Relaxed structures: CaZnO2

One point defect at a time was put into CaZnO2: O vacancy (6-fold site); O vacancy (5-fold site); Ca vacancy. The perfect cell has 32 atoms. Its lattice was held, and the atoms relaxed.

CaZnO2 (Pnma), relaxed in SG4 (VASP):
{"group": "Pnma", "cell": {"a": 5.548, "b": 3.184, "c": 10.693}, "sites": [["Ca", "4c", 0.1184, 0.25, 0.1431], ["O", "4c", 0.1166, 0.25, 0.746], ["O", "4c", 0.244, 0.25, 0.4831], ["Zn", "4c", 0.118, 0.75, 0.3914]]}

A neutral O vacancy (6-fold site) in CaZnO2 (Pnma), 32-atom cell, relaxed in r2SCAN (our DFT code) (doubtful: the result may have an error that comes from the set-up or the analysis):
31
Lattice="0 -6.3674 0 5.5793 -3.1837 0 0 3.1837 10.7103" pbc="T T T"
O 1.517 -7.119 0.256
O 1.517 -4.024 0.256
Zn 2.135 -2.388 1.148
Ca 5.001 -7.216 1.437
Zn 2.332 -5.571 1.408
Ca 5.001 -3.927 1.437
O 3.314 -2.388 2.638
O 0.436 -2.388 2.746
O 0.577 -5.571 2.779
Zn 4.337 -5.571 3.817
Ca 1.872 -3.911 3.91
Ca 1.872 -0.865 3.91
Zn 4.709 -2.388 4.122
O 4.086 -7.132 5.067
O 4.086 -4.011 5.067
O 1.424 -2.388 5.646
O 1.331 0.796 5.606
Zn 0.767 -3.968 6.595
Zn 0.767 -0.807 6.595
Ca 3.543 -5.571 6.82
Ca 3.524 -2.388 6.851
O 5.011 -3.98 7.979
O 5.011 -0.795 7.979
O 2.234 -3.981 8.113
O 2.234 -0.794 8.113
Ca 0.788 -2.388 9.234
Ca 0.768 0.796 9.185
Zn 3.571 -3.967 9.518
Zn 3.571 -0.809 9.518
O 4.23 -5.571 10.493
O 4.294 -2.388 10.5

A neutral O vacancy (6-fold site) in CaZnO2 (Pnma), 32-atom cell, relaxed in PBEsol (our DFT code) (doubtful: the result may have an error that comes from the set-up or the analysis):
31
Lattice="0 -6.3452 0 5.5467 -3.1726 0 0 3.1726 10.6681" pbc="T T T"
O 1.509 -7.093 0.239
O 1.509 -4.011 0.239
Zn 2.14 -2.379 1.135
Ca 4.985 -7.191 1.437
Zn 2.339 -5.552 1.39
Ca 4.985 -3.913 1.437
O 3.312 -2.379 2.634
O 0.451 -2.379 2.733
O 0.596 -5.552 2.764
Zn 4.342 -5.552 3.822
Ca 1.882 -3.899 3.886
Ca 1.882 -0.86 3.886
Zn 4.71 -2.379 4.123
O 4.07 -7.107 5.065
O 4.07 -3.997 5.065
O 1.419 -2.379 5.605
O 1.327 0.793 5.564
Zn 0.734 -3.954 6.548
Zn 0.734 -0.805 6.548
Ca 3.505 -5.552 6.807
Ca 3.485 -2.379 6.834
O 4.964 -3.966 7.949
O 4.964 -0.793 7.949
O 2.203 -3.967 8.077
O 2.203 -0.792 8.077
Ca 0.747 0.793 9.137
Ca 0.765 -2.379 9.184
Zn 3.522 -3.951 9.5
Zn 3.522 -0.808 9.5
O 4.21 -5.552 10.465
O 4.271 -2.379 10.477

A neutral O vacancy (5-fold site) in CaZnO2 (Pnma), 32-atom cell, relaxed in r2SCAN (our DFT code) (doubtful: the result may have an error that comes from the set-up or the analysis):
31
Lattice="0 -6.3674 0 5.5793 -3.1837 0 0 3.1837 10.7103" pbc="T T T"
O 1.231 -4 0.224
O 1.231 -0.776 0.224
Zn 2.141 -5.571 1.084
Zn 2.039 -2.388 1.089
Ca 4.893 -7.138 1.613
Ca 4.893 -4.005 1.613
O 3.389 -2.388 2.471
O 3.391 -5.571 2.602
O 0.597 -5.571 2.762
O 0.61 -2.388 2.757
Ca 2.13 -3.975 3.795
Ca 2.13 -0.801 3.795
Zn 4.939 -5.571 4.251
Zn 4.991 -2.388 4.282
O 4.173 -7.172 5.133
O 4.173 -3.971 5.133
O 1.333 -2.388 5.54
O 1.333 0.796 5.539
Zn 0.771 -3.978 6.576
Zn 0.771 -0.798 6.576
Ca 3.501 -5.571 6.869
Ca 3.523 -2.388 6.933
O 4.994 -3.996 7.985
O 4.994 -0.78 7.985
O 2.204 -3.98 8.067
O 2.204 -0.796 8.067
Ca 0.849 -2.388 9.141
Ca 0.63 0.796 9.21
Zn 3.549 -4.232 9.548
Zn 3.549 -0.543 9.548
O 3.946 -2.388 10.438

A neutral O vacancy (5-fold site) in CaZnO2 (Pnma), 32-atom cell, relaxed in PBEsol (our DFT code) (doubtful: the result may have an error that comes from the set-up or the analysis):
31
Lattice="0 -6.3452 0 5.5467 -3.1726 0 0 3.1726 10.6681" pbc="T T T"
O 1.221 -3.988 0.213
O 1.221 -0.771 0.213
Zn 2.087 -2.379 1.032
Zn 2.143 -5.552 1.072
Ca 4.886 -7.109 1.617
Ca 4.886 -3.995 1.617
O 3.386 -2.379 2.46
O 3.383 -5.552 2.595
O 0.607 -5.552 2.752
O 0.621 -2.379 2.752
Ca 2.125 -3.959 3.771
Ca 2.125 -0.8 3.771
Zn 4.917 -5.552 4.242
Zn 4.964 -2.379 4.269
O 4.144 -7.147 5.127
O 4.144 -3.957 5.127
O 1.336 -2.379 5.514
O 1.332 0.793 5.511
Zn 0.746 -3.964 6.54
Zn 0.746 -0.795 6.54
Ca 3.465 -5.552 6.85
Ca 3.487 -2.379 6.91
O 2.176 -3.966 8.04
O 4.947 -3.985 7.961
O 2.176 -0.793 8.04
O 4.947 -0.774 7.961
Ca 0.829 -2.379 9.099
Ca 0.613 0.793 9.167
Zn 3.507 -4.213 9.525
Zn 3.507 -0.546 9.525
O 3.932 -2.379 10.408

A neutral O vacancy (5-fold site) in CaZnO2 (Pnma), 32-atom cell, relaxed in SG4 (VASP) (doubtful: the result may have an error that comes from the set-up or the analysis):
31
Lattice="0 -6.3688 0 5.5477 -3.1844 0 0 3.1844 10.6933" pbc="T T T"
O 1.234 -4.003 0.204
O 1.234 -0.774 0.204
Zn 2.118 -2.388 1.025
Zn 2.157 -5.573 1.079
Ca 4.903 -7.134 1.618
Ca 4.903 -4.012 1.618
O 3.413 -2.388 2.482
O 3.409 -5.573 2.614
O 0.633 -5.573 2.746
O 0.648 -2.388 2.748
Ca 2.139 -3.974 3.78
Ca 2.139 -0.803 3.78
Zn 4.937 -5.573 4.251
Zn 4.975 -2.388 4.269
O 4.164 -7.174 5.153
O 4.164 -3.971 5.153
O 1.336 -2.388 5.521
O 1.334 0.796 5.516
Zn 0.709 -3.979 6.541
Zn 0.709 -0.797 6.541
Ca 3.446 -5.573 6.873
Ca 3.467 -2.388 6.93
O 4.924 -4.001 7.99
O 4.924 -0.776 7.99
O 2.152 -3.982 8.054
O 2.152 -0.794 8.054
Ca 0.808 -2.388 9.118
Ca 0.603 0.796 9.183
Zn 3.478 -4.223 9.559
Zn 3.478 -0.554 9.559
O 3.932 -2.388 10.443

A neutral Ca vacancy in CaZnO2 (Pnma), 32-atom cell, spin-polarized, relaxed in r2SCAN (our DFT code):
31
Lattice="0 -6.3674 0 5.5793 -3.1837 0 0 3.1837 10.7103" pbc="T T T"
O 1.35 -3.966 0.255
O 1.35 -0.809 0.255
Zn 2.166 -5.571 1.108
Zn 2.089 -2.388 1.192
Ca 4.888 -7.146 1.522
Ca 4.888 -3.997 1.522
O 3.4 -5.571 2.627
O 3.432 -2.388 2.629
O 0.649 -5.571 2.658
O 0.624 -2.388 2.764
Ca 2.147 -3.989 3.874
Ca 2.147 -0.786 3.874
Zn 4.99 -2.388 4.156
Zn 4.932 -5.571 4.368
O 4.205 -7.225 5.048
O 4.205 -3.917 5.048
O 1.073 0.796 5.44
O 1.302 -2.388 5.555
Zn 0.732 -3.986 6.596
Zn 0.732 -0.79 6.596
Ca 3.505 -2.388 6.808
O 2.121 -3.885 8.105
O 5.049 -3.873 8.074
O 2.121 -0.891 8.105
O 5.049 -0.903 8.074
Ca 0.669 -2.388 9.231
Ca 0.82 0.796 9.224
Zn 3.56 -4.004 9.375
Zn 3.56 -0.771 9.375
O 3.987 -2.388 10.533
O 4.053 0.796 10.493

A neutral Ca vacancy in CaZnO2 (Pnma), 32-atom cell, spin-polarized, relaxed in PBEsol (our DFT code) (doubtful):
31
Lattice="0 -6.3452 0 5.5467 -3.1726 0 0 3.1726 10.6681" pbc="T T T"
O 1.365 -3.953 0.232
O 1.365 -0.805 0.232
Zn 2.183 -5.552 1.113
Zn 2.139 -2.379 1.166
Ca 4.903 -7.122 1.524
Ca 4.903 -3.982 1.524
O 0.7 -5.552 2.63
O 3.44 -5.552 2.643
O 3.459 -2.379 2.636
O 0.674 -2.379 2.73
Ca 2.169 -3.975 3.869
Ca 2.169 -0.784 3.869
Zn 4.995 -2.379 4.141
Zn 4.919 -5.552 4.313
O 4.231 -7.197 5.071
O 4.231 -3.907 5.071
O 1.096 0.793 5.407
O 1.295 -2.379 5.515
Zn 0.625 -3.967 6.532
Zn 0.625 -0.792 6.532
Ca 3.43 -2.379 6.791
O 2.057 -3.866 8.058
O 4.971 -3.859 8.063
O 2.057 -0.893 8.058
O 4.971 -0.899 8.063
Ca 0.631 -2.379 9.181
Ca 0.79 0.793 9.164
Zn 3.477 -3.985 9.353
Zn 3.477 -0.774 9.353
O 3.952 -2.379 10.52
O 3.995 0.793 10.48
